Relaxed structures: MgZnSe2

The crystal structure of MgZnSe2 was changed from P-4m2 to P3m1 or I-42d. The composition was held, and the atoms and the lattice relaxed within each structure's symmetry.

MgZnSe2 (I-42d), relaxed in r2SCAN (VASP):
{"group": "I-42d", "cell": {"a": 5.816, "c": 11.562}, "sites": [["Mg", "4a", 0, 0, 0], ["Se", "8d", 0.2351, 0.75, 0.625], ["Zn", "4b", 0, 0, 0.5]]}
